Monoclinic Cd8SeSTe6 from first principles

This crystal was modelled from Zn4SeTe3 (Pm; itself made from ZnTe by substitution) by replacing Zn by Cd, then replacing 50% of the Se by S in an ordered pattern.

Our DFT code relaxed the cell in PBEsol, with our DFT code's soft PAW datasets, plane waves to 420 eV, Gaussian smearing of 0.02 eV. That geometry also served for the hybrid HSE06@PBE (GPAW). A copy was also relaxed with the machine-learned potential PET-OMAD-S.

Computing times, on virtual CPUs of a shared Intel Xeon (Granite Rapids) server
Method | k-points | One run
PBEsol (our DFT code) | 4×4×4 | 2.7 min on 4 CPUs
r2SCAN+D4 (our DFT code) | 4×4×4 | 6.5 min on 4 CPUs
HSE06@PBE (GPAW) | 2×2×2 | not given
PET-OMAD-S | n/a | under 1 s on 1 CPU
One run is the wall time to compute the 16-atom cell from scratch, at fixed geometry with those k-points, plus any analysis of its bands, orbitals and charges, which differs between methods.

Spin-orbit coupling is left out of the properties listed below, though the crystal holds Te. The formation energy's elemental references include the S8 molecule.

The crystal is monoclinic (Cm). Its primitive cell in fractional coordinates:
a, b, c = 8.613, 8.613, 8.979 Å; α, β, γ = 105.05°, 105.15°, 117.18°
Cd 0.8994 0.9326 0.8321
Cd 0.4044 0.4282 0.8326
Cd 0.839 0.3301 0.6835
Cd 0.3534 0.8445 0.6835
Cd 0.4226 0.4148 0.3351
Cd 0.9202 0.9125 0.3351
Cd 0.3298 0.8225 0.1524
Cd 0.8301 0.3149 0.145
S 0.7256 0.1051 0.8307
Se 0.2238 0.6053 0.8291
Te 0.6508 0.5258 0.6749
Te 0.149 0.024 0.6749
Te 0.7314 0.1046 0.3365
Te 0.2319 0.6051 0.3365
Te 0.1422 0.0169 0.1591
Te 0.6463 0.5129 0.1592

At 0 K, PET-OMAD-S finds no imaginary vibration at the zone centre.

Property | Method and value
Band gap (eV) | PBEsol gives 0.37, HSE06@PBE gives 1.17
Formation energy (eV/atom) | PBEsol gives −0.419, PET-OMAD-S gives −0.417
Volume per atom (Å³) | PBEsol gives 32.07, PET-OMAD-S gives 32.14
Bulk modulus (GPa) | PET-OMAD-S gives 43

In PBEsol the gap is direct in this ordered cell; the valence edge is mainly Te p.